Relaxed structures: Zn5S3Se2

In Zn5S3Se2, every Zn atom was replaced by Cd or Hg. Each began in the structure of Zn5S3Se2, and the atoms and the lattice relaxed within its symmetry.

Zn5S3Se2 (R3m), relaxed in r2SCAN:
{"group": "R3m", "cell": {"a": 3.886, "c": 47.732}, "sites": [["S", "3a", 0, 0, 0.5168], ["S", "3a", 0, 0, 0.7855], ["S", "3a", 0, 0, 0.9146], ["Se", "3a", 0, 0, 0.0513], ["Se", "3a", 0, 0, 0.3148], ["Zn", "3a", 0, 0, 0.0002], ["Zn", "3a", 0, 0, 0.2633], ["Zn", "3a", 0, 0, 0.4677], ["Zn", "3a", 0, 0, 0.7367], ["Zn", "3a", 0, 0, 0.8656]]}

Cd5S3Se2 (R3m), relaxed in r2SCAN:
{"group": "R3m", "cell": {"a": 4.229, "c": 51.784}, "sites": [["Cd", "3a", 0, 0, 0.0001], ["Cd", "3a", 0, 0, 0.2634], ["Cd", "3a", 0, 0, 0.4677], ["Cd", "3a", 0, 0, 0.7366], ["Cd", "3a", 0, 0, 0.8655], ["S", "3a", 0, 0, 0.517], ["S", "3a", 0, 0, 0.7858], ["S", "3a", 0, 0, 0.9147], ["Se", "3a", 0, 0, 0.0512], ["Se", "3a", 0, 0, 0.3147]]}

Hg5S3Se2 (R3m), relaxed in r2SCAN:
{"group": "R3m", "cell": {"a": 4.262, "c": 52.297}, "sites": [["Hg", "3a", 0, 0, 0.1345], ["Hg", "3a", 0, 0, 0.2633], ["Hg", "3a", 0, 0, 0.5323], ["Hg", "3a", 0, 0, 0.7367], ["Hg", "3a", 0, 0, 0.9998], ["S", "3a", 0, 0, 0.0852], ["S", "3a", 0, 0, 0.2143], ["S", "3a", 0, 0, 0.483], ["Se", "3a", 0, 0, 0.6853], ["Se", "3a", 0, 0, 0.9489]]}
